InGaSTe (C2)

The starting structure is that of InTe (I4/mcm), with 1/2 of the In replaced by Ga and 1/2 of the Te replaced by S in one ordered arrangement.

How was it computed?
Structure relaxed by PBE in the program VASP. Also run on that structure: the hybrid HSE06@PBE (GPAW). Relaxed separately: the machine-learned potential PET-OMAD-S.

Computing times, on virtual CPUs of a shared server
Method | k-points | One run
PBE (VASP) | 4×4×5 | not given
revTPSS (VASP) | 4×4×5 | not given
HSE06@PBE (GPAW) | 2×2×3 | 53 s on 2 CPUs
PET-OMAD-S | n/a | under 1 s on 1 CPU
One run is the wall time to compute the 8-atom cell from scratch, at fixed geometry with those k-points, plus any analysis of its bands, orbitals and charges, which differs between methods.

Spin-orbit coupling is left out of the properties listed below, though the crystal holds Te. The formation energy's elemental references include the S8 molecule.

What does the calculation predict?
Property | Method and value
Band gap (eV) | PBE gives 0.66, HSE06@PBE gives 1.20
Formation energy (eV/atom) | PBE gives −0.344, PET-OMAD-S gives −0.324
Volume per atom (Å³) | PBE gives 29.77, PET-OMAD-S gives 26.22
Harmonic-mean electron mass (m_e) | PBE gives 0.528

In PBE the gap is indirect; the conduction edge is mainly In p and Ga p. Local-orbital PBEsol in the program CP2K disagrees on the band gap, giving 0.10 eV. RevTPSS in the program VASP disagrees on the band gap, giving 0.13 eV.

What is known of its stability?
At 0 K, PBE finds it unstable, with imaginary vibration at the zone centre (down to 29i cm⁻¹).

Where are the atoms?
data_InGaSTe
_symmetry_space_group_name_H-M 'C2'
_symmetry_Int_Tables_number 5
_cell_length_a 10.663
_cell_length_b 8.48
_cell_length_c 6.605
_cell_angle_alpha 90
_cell_angle_beta 127.09
_cell_angle_gamma 90
loop_
_atom_site_label
_atom_site_fract_x
_atom_site_fract_y
_atom_site_fract_z
S1 0.3571 0.169 0.6421
Ga1 0 0.9151 0
Ga2 0 0.508 0
In1 0 0.0481 0.5
In2 0 0.527 0.5
Te1 0.3198 0.8319 0.063